Computed properties of MnPdNi2 (I4/mmm)

MnPdNi2 was built from CoPdNi2 (I4/mmm; itself made from Ni by substitution) by replacing Co by Mn.

How was it computed?
We optimised the atoms and lattice with plane-wave PBE in VASP, keeping the symmetry. We then ran SCAN (VASP) on the result. For comparison we relaxed it with the machine-learned potential SevenNet-0.

Computing times, on virtual CPUs of a shared server
Method | k-points | One run
PBE (VASP) | 14×14×14 | 3.6 min on 2 CPUs
SCAN (VASP) | 14×14×14 | 9.6 min on 8 CPUs
SevenNet-0 | n/a | under 1 s on 1 CPU
One run is the wall time to compute the 4-atom cell from scratch, at fixed geometry with those k-points, plus any analysis of its bands, orbitals and charges, which differs between methods.

The density of states is a broadened average over interpolated bands, and can be 20% or more from the value at the Fermi level itself. The formation energy's elemental references include antiferromagnetic fcc Mn. The Fermi velocity is from interpolated bands, which at times puts it 10 to 20% too low. Bulk MnPdNi2 was computed with parallel spins. At its relaxed geometry under PBE, the lower of two antiparallel starts ends within 15 meV per magnetic atom, so the true order is left open.

What does the calculation predict?
Formation energy (eV/atom): PBE gives −0.063, SevenNet-0 gives −0.083
Spin moment per atom (μB): PBE gives 1.26, SCAN gives 1.38
Volume per atom (Å³): PBE gives 12.74, SevenNet-0 gives 12.85
Bulk modulus (GPa): SevenNet-0 gives 135
Density of states at E_F (states/eV per atom): PBE gives 1.34, SCAN gives 0.93
Mean Fermi velocity (10⁵ m/s): PBE gives 2.0, SCAN gives 2.7

It has no band gap in PBE.

What is known of its stability?
At 0 K, SevenNet-0 finds no imaginary vibration in a supercell of 32 atoms.

Where are the atoms?
{"space_group": "I4/mmm (No. 139)", "abc_angstrom": [3.725, 3.725, 7.346], "angles": [90, 90, 90], "sites": [["Mn", "2a", 0, 0, 0], ["Ni", "4d", 0, 0.5, 0.25], ["Pd", "2b", 0, 0, 0.5]]}